Relaxed structures: Ta7Mo

In Ta7Mo, every Mo atom was replaced by Cr, Nb or W. Each began in the structure of Ta7Mo, and the atoms and the lattice relaxed within its symmetry.

Ta7Mo (C2/m), relaxed in PBEsol (VASP):
{"group": "C2/m", "cell": {"a": 9.771, "b": 4.61, "c": 6.532, "beta": 109.5}, "sites": [["Mo", "2c", 0, 0, 0.5], ["Ta", "2a", 0, 0, 0], ["Ta", "4i", 0.0016, 0.5, 0.7451], ["Ta", "4i", 0.2419, 0, 0.3741], ["Ta", "4i", 0.246, 0, 0.87]]}

Ta7Cr (C2/m), relaxed in PBEsol (VASP):
{"group": "C2/m", "cell": {"a": 9.683, "b": 4.574, "c": 6.476, "beta": 109.58}, "sites": [["Cr", "2c", 0, 0, 0.5], ["Ta", "2a", 0, 0, 0], ["Ta", "4i", 0.0025, 0.5, 0.7405], ["Ta", "4i", 0.2405, 0, 0.3759], ["Ta", "4i", 0.2432, 0, 0.8659]]}

Ta7Nb (C2/m), relaxed in PBEsol (VASP):
{"group": "C2/m", "cell": {"a": 9.829, "b": 4.644, "c": 6.562, "beta": 109.54}, "sites": [["Nb", "2c", 0, 0, 0.5], ["Ta", "2a", 0, 0, 0], ["Ta", "4i", 0.0003, 0.5, 0.7488], ["Ta", "4i", 0.2469, 0, 0.3739], ["Ta", "4i", 0.2493, 0, 0.8742]]}

Ta7W (C2/m), relaxed in r2SCAN (VASP):
{"group": "C2/m", "cell": {"a": 9.876, "b": 4.642, "c": 6.595, "beta": 109.66}, "sites": [["Ta", "2a", 0, 0, 0], ["Ta", "4i", 0.0013, 0.5, 0.7448], ["Ta", "4i", 0.2424, 0, 0.3744], ["Ta", "4i", 0.2459, 0, 0.8698], ["W", "2c", 0, 0, 0.5]]}

Ta7W (C2/m), relaxed in PBEsol (VASP):
{"group": "C2/m", "cell": {"a": 9.79, "b": 4.613, "c": 6.535, "beta": 109.53}, "sites": [["Ta", "2a", 0, 0, 0], ["Ta", "4i", 0.0013, 0.5, 0.7458], ["Ta", "4i", 0.2438, 0, 0.3747], ["Ta", "4i", 0.2463, 0, 0.8705], ["W", "2c", 0, 0, 0.5]]}
